Relaxed structures: MoW3Rh8

The W and Mo atoms of MoW3Rh8 were arranged in different patterns on the sites that they share. All patterns used one cell of 24 atoms with 8 of these sites, and the atoms and the lattice relaxed.

MoW3Rh8 (P-1), relaxed in PBEsol:
{"group": "P-1", "cell": {"a": 5.479, "b": 8.416, "c": 8.416, "alpha": 62.27, "beta": 80.62, "gamma": 80.62}, "sites": [["Mo", "2i", 0.4441, 0.4871, 0.2371], ["Rh", "2i", 0.1121, 0.1511, 0.9007], ["Rh", "2i", 0.1121, 0.6509, 0.4012], ["Rh", "2i", 0.222, 0.6807, 0.9306], ["Rh", "2i", 0.2221, 0.1807, 0.4307], ["Rh", "2i", 0.2778, 0.3194, 0.0694], ["Rh", "2i", 0.278, 0.8194, 0.5694], ["Rh", "2i", 0.388, 0.849, 0.0992], ["Rh", "2i", 0.3882, 0.349, 0.5989], ["W", "2i", 0.0557, 0.5133, 0.7634], ["W", "2i", 0.0558, 0.0132, 0.263], ["W", "2i", 0.4441, 0.987, 0.7371]]}

MoW3Rh8 (Pm), relaxed in r2SCAN:
{"group": "Pm", "cell": {"a": 5.505, "b": 4.374, "c": 7.23, "beta": 100.99}, "sites": [["Mo", "1b", 0.9441, 0.5, 0.7754], ["Rh", "1a", 0.2222, 0, 0.889], ["Rh", "1a", 0.3878, 0, 0.5511], ["Rh", "1a", 0.7223, 0, 0.8889], ["Rh", "1a", 0.8878, 0, 0.5508], ["Rh", "1b", 0.1121, 0.5, 0.4488], ["Rh", "1b", 0.2785, 0.5, 0.1114], ["Rh", "1b", 0.6125, 0.5, 0.4488], ["Rh", "1b", 0.7775, 0.5, 0.1114], ["W", "1a", 0.0559, 0, 0.2239], ["W", "1a", 0.5559, 0, 0.224], ["W", "1b", 0.4444, 0.5, 0.7768]]}

MoW3Rh8 (Pm), relaxed in PBEsol:
{"group": "Pm", "cell": {"a": 5.479, "b": 4.352, "c": 7.203, "beta": 100.98}, "sites": [["Mo", "1b", 0.9441, 0.5, 0.7756], ["Rh", "1a", 0.2219, 0, 0.8888], ["Rh", "1a", 0.3881, 0, 0.552], ["Rh", "1a", 0.7224, 0, 0.8887], ["Rh", "1a", 0.888, 0, 0.5519], ["Rh", "1b", 0.1118, 0.5, 0.4481], ["Rh", "1b", 0.2783, 0.5, 0.1114], ["Rh", "1b", 0.6123, 0.5, 0.448], ["Rh", "1b", 0.7776, 0.5, 0.1113], ["W", "1a", 0.0559, 0, 0.2239], ["W", "1a", 0.5559, 0, 0.2238], ["W", "1b", 0.4444, 0.5, 0.7768]]}

MoW3Rh8 (Cm), Imm2 order, relaxed in r2SCAN:
{"group": "Cm", "cell": {"a": 14.459, "b": 8.747, "c": 2.752, "beta": 100.96}, "sites": [["Mo", "2a", 0.2631, 0, 0.8877], ["Rh", "2a", 0.0991, 0, 0.224], ["Rh", "2a", 0.0996, 0.5, 0.2244], ["Rh", "2a", 0.4306, 0.5, 0.5553], ["Rh", "2a", 0.4308, 0, 0.5555], ["Rh", "4b", 0.1505, 0.2498, 0.7754], ["Rh", "4b", 0.3195, 0.2503, 0.4445], ["W", "2a", 0.263, 0.5, 0.8875], ["W", "4b", 0.487, 0.2499, 0.1121]]}

MoW3Rh8 (Cm), Imm2 order, relaxed in PBEsol:
{"group": "Cm", "cell": {"a": 14.405, "b": 8.703, "c": 2.739, "beta": 100.95}, "sites": [["Mo", "2a", 0.2632, 0, 0.8878], ["Rh", "2a", 0.0989, 0, 0.2238], ["Rh", "2a", 0.0992, 0.5, 0.224], ["Rh", "2a", 0.4307, 0.5, 0.5553], ["Rh", "2a", 0.4307, 0, 0.5554], ["Rh", "4b", 0.151, 0.2498, 0.7758], ["Rh", "4b", 0.3194, 0.25, 0.4444], ["W", "2a", 0.263, 0.5, 0.8876], ["W", "4b", 0.4869, 0.2499, 0.112]]}
